Relaxed structures: Mo2IrCo5

In Mo2IrCo5, every Ir atom was replaced by Cu, Ru or Pt. Each began in the structure of Mo2IrCo5, and the atoms and the lattice relaxed within its symmetry.

Mo2IrCo5 (Amm2), spin-polarized, relaxed in mBEEF (VASP):
{"group": "Amm2", "cell": {"a": 4.147, "b": 5.145, "c": 8.821}, "sites": [["Co", "2a", 0, 0, 0.5038], ["Co", "4d", 0, 0.2498, 0.7619], ["Co", "4e", 0.5, 0.2439, 0.423], ["Ir", "2b", 0.5, 0, 0.178], ["Mo", "2a", 0, 0, 0.0011], ["Mo", "2b", 0.5, 0, 0.6735]]}

Mo2CuCo5 (Amm2), relaxed in PBEsol (GPAW):
{"group": "Amm2", "cell": {"a": 4.079, "b": 5.105, "c": 8.686}, "sites": [["Co", "2a", 0, 0, 0.5021], ["Co", "4d", 0, 0.245, 0.2567], ["Co", "4e", 0.5, 0.2411, 0.4259], ["Cu", "2b", 0.5, 0, 0.1803], ["Mo", "2a", 0, 0, 0], ["Mo", "2b", 0.5, 0, 0.6788]]}

Mo2RuCo5 (Amm2), relaxed in r2SCAN (VASP) (doubtful: a missing or small moment may come from starting with too little spin, or none):
{"group": "Amm2", "cell": {"a": 4.097, "b": 5.136, "c": 8.912}, "sites": [["Co", "2a", 0, 0, 0.502], ["Co", "4d", 0, 0.248, 0.2625], ["Co", "4e", 0.5, 0.2421, 0.4223], ["Mo", "2a", 0, 0, 0.0022], ["Mo", "2b", 0.5, 0, 0.6721], ["Ru", "2b", 0.5, 0, 0.1804]]}

Mo2PtCo5 (Amm2), spin-polarized, relaxed in PBEsol (GPAW):
{"group": "Amm2", "cell": {"a": 4.109, "b": 5.22, "c": 8.838}, "sites": [["Co", "2a", 0, 0, 0.5037], ["Co", "4d", 0, 0.2458, 0.7613], ["Co", "4e", 0.5, 0.2424, 0.4249], ["Mo", "2a", 0, 0, 0.9948], ["Mo", "2b", 0.5, 0, 0.6757], ["Pt", "2b", 0.5, 0, 0.1796]]}

Mo2PtCo5 (Amm2), spin-polarized, relaxed in mBEEF (VASP):
{"group": "Amm2", "cell": {"a": 4.176, "b": 5.188, "c": 8.816}, "sites": [["Co", "2a", 0, 0, 0.5065], ["Co", "4d", 0, 0.2483, 0.7615], ["Co", "4e", 0.5, 0.2435, 0.4238], ["Mo", "2a", 0, 0, 0.9962], ["Mo", "2b", 0.5, 0, 0.6766], ["Pt", "2b", 0.5, 0, 0.1764]]}
